Crystal record: BaSr3Si8 (R32)

BaSr3Si8 was modelled from BaSi2 (P4332) by replacing 75% of the Ba by Sr in an ordered pattern.

The geometry is from PBE (420 eV cutoff) under symmetry constraints. Values from the machine-learned potential PET-MAD-S 1.6 and r2SCAN+rVV10 follow a separate relaxation.

Computing times, on virtual CPUs of a shared Intel Xeon (Granite Rapids) server
Method | k-points | One run
PBE | 4×4×4 | 16 s on 1 CPU
r2SCAN+rVV10 | 4×4×4 | 57 s on 1 CPU
PET-MAD-S 1.6 | n/a | under 1 s on 1 CPU
One run is the wall time to compute the 12-atom cell from scratch, at fixed geometry with those k-points, plus any analysis of its bands, orbitals and charges, which differs between methods.

The crystal is trigonal (R32). Its primitive cell in fractional coordinates:
a, b, c = 6.607, 6.607, 6.607 Å; α, β, γ = 90.28°, 89.72°, 89.72°
Si 0.8313 0.832 0.8282
Si 0.5782 0.918 0.0813
Si 0.9253 0.0747 0.5747
Si 0.082 0.5813 0.9218
Si 0.4187 0.4218 0.418
Si 0.168 0.3282 0.6687
Si 0.6718 0.1687 0.332
Si 0.3247 0.6753 0.1753
Ba 0.625 0.375 0.875
Sr 0.375 0.875 0.625
Sr 0.875 0.625 0.375
Sr 0.125 0.125 0.125

Property | PBE | PET-MAD-S 1.6 | r2SCAN+rVV10
Formation energy (eV/atom) | −0.368 | −0.422 | −0.451
Volume per atom (Å³) | 24.03 | 23.78 | 23.64
Bulk modulus (GPa) | 57 | 59 | 63
Shear modulus (GPa) | 32 | 29 | 37
Debye temperature from elasticity (K) | 344 | 325 | 368

It has no band gap in PBE.

At 0 K, PBE finds no imaginary vibration at the zone centre.